MgThI2Br4 (C2/m)

This crystal was built from MgThI6 (P-31m) by replacing 66.7% of the I by Br in an ordered pattern.

The geometry is from r2SCAN+D3(BJ) (our DFT code, 500 eV cutoff) under symmetry constraints. Values from the hybrid HSE06+D3(BJ) (our DFT code) and rVV10 (our DFT code) follow a separate relaxation.

Computing times, on virtual CPUs of a shared AMD EPYC server
Method | k-points | One run
r2SCAN+D3(BJ) (our DFT code) | 4×4×4 | 51 s on 1 CPU
rVV10 (our DFT code) | 4×4×4 | 31 s on 1 CPU
r2SCAN+rVV10 (VASP) | 4×4×4 | not given
DD-r2SCANH (VASP) | 3×3×2 | not given
HSE06+D3(BJ) (our DFT code) | 3×3×3 | 75 s on 1 CPU
One run is the wall time to compute the 8-atom cell from scratch, at fixed geometry with those k-points, plus any analysis of its bands, orbitals and charges, which differs between methods. One run of DD-r2SCANH (VASP) leaves out the run for its permittivity. Semilocal runs correct the energies, forces and stresses of HSE06+D3(BJ) (our DFT code) for a coarse k-mesh, and a single run's time leaves them out.

Spin-orbit coupling is left out of the properties listed below, though the crystal holds I and Th. The formation energy's elemental references include the Br2 molecule and the I2 molecule. HSE06+D3(BJ) (our DFT code): In tests on layered crystals, this functional made a layer's own lattice about 1% too small, and put the layers about 3% too close. The HSE06+D3(BJ) k-mesh is coarse, which can put its gap about 0.05 eV off.

data_MgThI2Br4
_symmetry_space_group_name_H-M 'C2/m'
_symmetry_Int_Tables_number 12
_cell_length_a 7.176
_cell_length_b 11.868
_cell_length_c 7.112
_cell_angle_alpha 90
_cell_angle_beta 91.36
_cell_angle_gamma 90
loop_
_atom_site_label
_atom_site_fract_x
_atom_site_fract_y
_atom_site_fract_z
Mg1 0 0 0
Br1 0.3583 0.3425 0.2301
I1 0.3379 0 0.2428
Th1 0 0 0.5

Band gap (eV): r2SCAN+D3(BJ) gives 3.53, HSE06+D3(BJ) gives 3.98, rVV10 gives 2.92
Formation energy (eV/atom): r2SCAN+D3(BJ) gives −1.863, rVV10 gives −1.744
Volume per atom (Å³): r2SCAN+D3(BJ) gives 37.84, HSE06+D3(BJ) gives 35.46, rVV10 gives 37.00
Harmonic-mean electron mass (m_e): HSE06+D3(BJ) gives 1.055

In r2SCAN+D3(BJ) the valence edge is mainly I p and Br p; the conduction edge is mainly Th f. BEEF-vdW in the program VASP disagrees on the volume per atom, giving 42.34 Å³. The hybrid DD-r2SCANH in the program VASP disagrees on the band gap, giving 5.34 eV.

At 0 K, r2SCAN+D3(BJ) finds no imaginary vibration at the zone centre, though rVV10 finds almost no stiffness against one strain. Its r2SCAN+D3(BJ) energy of mixing from MgThI6 and MgThBr6 in the P-31m structure is +3 meV/atom.